Relaxed structures: MgCu8In3

In MgCu8In3, one In atom in 9 (next to 12 Cu, 3 In and 1 Mg) was replaced by Si, Ge or Pb. All runs used one cell of 36 atoms, in which the atoms and the lattice relaxed.

MgCu8In3 (started in P3m1), relaxed in HSE06:
{"group": "P3", "cell": {"a": 5.114, "c": 7.889}, "sites": [["Cu", "1c", "2/3", "1/3", 0.4405], ["Cu", "1c", "2/3", "1/3", 0.9403], ["Cu", "3d", 0.0045, 0.5024, 0.1906], ["Cu", "3d", 0.3264, 0.1632, 0.6912], ["In", "1a", 0, 0, 0.3764], ["In", "1b", "1/3", "2/3", 0.5027], ["In", "1b", "1/3", "2/3", 0.8852], ["Mg", "1a", 0, 0, 0.9996]]}

Si substituting for In (next to 12 Cu, 3 In and 1 Mg) in MgCu8In3 (P3m1), 1 in 9, relaxed in r2SCAN:
{"group": "R3", "cell": {"a": 8.691, "c": 23.512}, "sites": [["Cu", "9b", 0, 0.4974, 0.0636], ["Cu", "9b", 0.0005, 0.6682, 0.1467], ["Cu", "9b", 0.0018, 0.8372, 0.8971], ["Cu", "9b", 0.0022, 0.6672, 0.9801], ["Cu", "9b", 0.0027, 0.4995, 0.7305], ["Cu", "9b", 0.1626, 0.1621, 0.2285], ["Cu", "9b", 0.1649, 0.1631, 0.5638], ["Cu", "9b", 0.1667, 0.3356, 0.7305], ["In", "3a", 0, 0, 0.4585], ["In", "3a", 0, 0, 0.7919], ["In", "9b", 0, 0.3294, 0.1668], ["In", "9b", 0.002, 0.3346, 0.6284], ["Mg", "3a", 0, 0, 0.0039], ["Mg", "3a", 0, 0, 0.3328], ["Mg", "3a", 0, 0, 0.6665], ["Si", "3a", 0, 0, 0.1288]]}

Si substituting for In (next to 12 Cu, 3 In and 1 Mg) in MgCu8In3 (P3m1), 1 in 9, relaxed in PBEsol:
{"group": "R3", "cell": {"a": 8.648, "c": 23.459}, "sites": [["Cu", "9b", 0.0006, 0.6689, 0.6866], ["Cu", "9b", 0.0006, 0.8377, 0.7715], ["Cu", "9b", 0.0008, 0.6672, 0.5199], ["Cu", "9b", 0.0013, 0.8367, 0.4362], ["Cu", "9b", 0.0026, 0.5002, 0.6027], ["Cu", "9b", 0.164, 0.3334, 0.2697], ["Cu", "9b", 0.1644, 0.163, 0.1029], ["Cu", "9b", 0.1664, 0.3365, 0.6028], ["In", "3a", 0, 0, 0.2081], ["In", "3a", 0, 0, 0.5415], ["In", "9b", 0.0008, 0.3322, 0.0382], ["In", "9b", 0.0044, 0.3377, 0.4999], ["Mg", "3a", 0, 0, 0.3334], ["Mg", "3a", 0, 0, 0.6672], ["Mg", "3a", 0, 0, 0.9965], ["Si", "3a", 0, 0, 0.8719]]}

Si substituting for In (next to 12 Cu, 3 In and 1 Mg) in MgCu8In3 (P3m1), 1 in 9, relaxed in HSE06:
{"group": "R3", "cell": {"a": 8.817, "c": 23.606}, "sites": [["Cu", "9b", 0.0005, 0.6681, 0.1465], ["Cu", "9b", 0.0019, 0.8375, 0.8971], ["Cu", "9b", 0.002, 0.4987, 0.7304], ["Cu", "9b", 0.0023, 0.6671, 0.98], ["Cu", "9b", 0.1623, 0.1619, 0.2284], ["Cu", "9b", 0.1636, 0.3335, 0.397], ["Cu", "9b", 0.1647, 0.1625, 0.5637], ["Cu", "9b", 0.166, 0.3348, 0.7304], ["In", "3a", 0, 0, 0.459], ["In", "3a", 0, 0, 0.7923], ["In", "9b", 0.0023, 0.3348, 0.6282], ["In", "9b", 0.0048, 0.3379, 0.8334], ["Mg", "3a", 0, 0, 0.0045], ["Mg", "3a", 0, 0, 0.3328], ["Mg", "3a", 0, 0, 0.6664], ["Si", "3a", 0, 0, 0.1299]]}

Ge substituting for In (next to 12 Cu, 3 In and 1 Mg) in MgCu8In3 (P3m1), 1 in 9, relaxed in r2SCAN:
{"group": "R3", "cell": {"a": 8.701, "c": 23.576}, "sites": [["Cu", "9b", 0.0002, 0.6659, 0.3531], ["Cu", "9b", 0.0004, 0.8369, 0.7706], ["Cu", "9b", 0.0016, 0.837, 0.4361], ["Cu", "9b", 0.0017, 0.6677, 0.1865], ["Cu", "9b", 0.1642, 0.3334, 0.2699], ["Cu", "9b", 0.1645, 0.1627, 0.1029], ["Cu", "9b", 0.1651, 0.3334, 0.6031], ["Cu", "9b", 0.1655, 0.3334, 0.9362], ["Ge", "3a", 0, 0, 0.8739], ["In", "3a", 0, 0, 0.208], ["In", "3a", 0, 0, 0.5413], ["In", "9b", 0.0005, 0.3324, 0.0382], ["In", "9b", 0.0037, 0.3369, 0.4998], ["Mg", "3a", 0, 0, 0.3334], ["Mg", "3a", 0, 0, 0.667], ["Mg", "3a", 0, 0, 0.9973]]}

Ge substituting for In (next to 12 Cu, 3 In and 1 Mg) in MgCu8In3 (P3m1), 1 in 9, relaxed in PBEsol:
{"group": "R3", "cell": {"a": 8.658, "c": 23.53}, "sites": [["Cu", "9b", 0.0001, 0.4975, 0.0634], ["Cu", "9b", 0.0004, 0.4986, 0.7303], ["Cu", "9b", 0.0007, 0.6654, 0.1469], ["Cu", "9b", 0.001, 0.6675, 0.9802], ["Cu", "9b", 0.0013, 0.837, 0.8971], ["Cu", "9b", 0.1637, 0.1631, 0.2294], ["Cu", "9b", 0.1644, 0.1634, 0.5639], ["Cu", "9b", 0.1656, 0.3336, 0.7305], ["Ge", "3a", 0, 0, 0.126], ["In", "3a", 0, 0, 0.4586], ["In", "3a", 0, 0, 0.7919], ["In", "9b", 0.0001, 0.3294, 0.1669], ["In", "9b", 0.0012, 0.334, 0.6285], ["Mg", "3a", 0, 0, 0.0023], ["Mg", "3a", 0, 0, 0.333], ["Mg", "3a", 0, 0, 0.6666]]}

Ge substituting for In (next to 12 Cu, 3 In and 1 Mg) in MgCu8In3 (P3m1), 1 in 9, relaxed in HSE06:
{"group": "R3", "cell": {"a": 8.831, "c": 23.657}, "sites": [["Cu", "9b", 0.0004, 0.4986, 0.3971], ["Cu", "9b", 0.0004, 0.6678, 0.48], ["Cu", "9b", 0.001, 0.6674, 0.9801], ["Cu", "9b", 0.0019, 0.8376, 0.8971], ["Cu", "9b", 0.1631, 0.1628, 0.2293], ["Cu", "9b", 0.1638, 0.3334, 0.3968], ["Cu", "9b", 0.1645, 0.1624, 0.5638], ["Cu", "9b", 0.1646, 0.3335, 0.0635], ["Ge", "3a", 0, 0, 0.1275], ["In", "3a", 0, 0, 0.4591], ["In", "3a", 0, 0, 0.7923], ["In", "9b", 0.0016, 0.3344, 0.6282], ["In", "9b", 0.0038, 0.337, 0.8335], ["Mg", "3a", 0, 0, 0.0031], ["Mg", "3a", 0, 0, 0.333], ["Mg", "3a", 0, 0, 0.6665]]}

Pb substituting for In (next to 12 Cu, 3 In and 1 Mg) in MgCu8In3 (P3m1), 1 in 9, relaxed in r2SCAN:
{"group": "R3", "cell": {"a": 8.748, "c": 23.705}, "sites": [["Cu", "9b", 0.0002, 0.8355, 0.7685], ["Cu", "9b", 0.0012, 0.6694, 0.0197], ["Cu", "9b", 0.0028, 0.8376, 0.4359], ["Cu", "9b", 0.0033, 0.6688, 0.1862], ["Cu", "9b", 0.0058, 0.5011, 0.2704], ["Cu", "9b", 0.1654, 0.1622, 0.1032], ["Cu", "9b", 0.1654, 0.3335, 0.2702], ["Cu", "9b", 0.1679, 0.3394, 0.9367], ["In", "3a", 0, 0, 0.2086], ["In", "3a", 0, 0, 0.5416], ["In", "9b", 0, 0.3392, 0.832], ["In", "9b", 0.0004, 0.3334, 0.3712], ["Mg", "3a", 0, 0, 0.0019], ["Mg", "3a", 0, 0, 0.3338], ["Mg", "3a", 0, 0, 0.6668], ["Pb", "3a", 0, 0, 0.8756]]}

Pb substituting for In (next to 12 Cu, 3 In and 1 Mg) in MgCu8In3 (P3m1), 1 in 9, relaxed in PBEsol:
{"group": "R3", "cell": {"a": 8.702, "c": 23.654}, "sites": [["Cu", "9b", 0.0002, 0.4988, 0.0632], ["Cu", "9b", 0.0013, 0.6648, 0.1471], ["Cu", "9b", 0.0029, 0.668, 0.6469], ["Cu", "9b", 0.0031, 0.8377, 0.8968], ["Cu", "9b", 0.0056, 0.5009, 0.3967], ["Cu", "9b", 0.1647, 0.1644, 0.2315], ["Cu", "9b", 0.1651, 0.1625, 0.5641], ["Cu", "9b", 0.1675, 0.3387, 0.063], ["In", "3a", 0, 0, 0.4584], ["In", "3a", 0, 0, 0.7914], ["In", "9b", 0, 0.339, 0.168], ["In", "9b", 0.0001, 0.3339, 0.9622], ["Mg", "3a", 0, 0, 0.3332], ["Mg", "3a", 0, 0, 0.6662], ["Mg", "3a", 0, 0, 0.998], ["Pb", "3a", 0, 0, 0.1245]]}

Pb substituting for In (next to 12 Cu, 3 In and 1 Mg) in MgCu8In3 (P3m1), 1 in 9, relaxed in HSE06:
{"group": "R3", "cell": {"a": 8.88, "c": 23.767}, "sites": [["Cu", "9b", 0.0001, 0.4985, 0.0632], ["Cu", "9b", 0.0012, 0.6692, 0.4803], ["Cu", "9b", 0.0031, 0.6681, 0.6469], ["Cu", "9b", 0.0034, 0.8382, 0.8967], ["Cu", "9b", 0.0058, 0.5005, 0.3968], ["Cu", "9b", 0.1643, 0.1642, 0.2315], ["Cu", "9b", 0.1649, 0.1618, 0.5641], ["Cu", "9b", 0.1671, 0.3389, 0.063], ["In", "3a", 0, 0, 0.4588], ["In", "3a", 0, 0, 0.7918], ["In", "9b", 0.0002, 0.3338, 0.9619], ["In", "9b", 0.006, 0.3334, 0.5013], ["Mg", "3a", 0, 0, 0.3332], ["Mg", "3a", 0, 0, 0.6661], ["Mg", "3a", 0, 0, 0.9981], ["Pb", "3a", 0, 0, 0.1249]]}
